Relaxed structures: AuGaO2

In AuGaO2, every Ga atom was replaced by Al, Sc or In. Each began in the structure of AuGaO2, and the atoms and the lattice relaxed within its symmetry.

AuInO2 (P4mm), unstable to distortion according to a learned potential, relaxed in PBE+D3(BJ) (VASP):
{"group": "P4mm", "cell": {"a": 4.273, "c": 3.284}, "sites": [["Au", "1b", 0.5, 0.5, 0.1492], ["In", "1a", 0, 0, 0.7721], ["O", "2c", 0, 0.5, 0.0394]]}

AuInO2 (P4mm), held on the lattice of AuGaO2, relaxed in PBE+D3(BJ) (VASP):
{"group": "P4mm", "cell": {"a": 3.778, "c": 3.708}, "sites": [["Au", "1b", 0.5, 0.5, 0.3357], ["In", "1a", 0, 0, 0.7056], ["O", "2c", 0, 0.5, 0.9794]]}
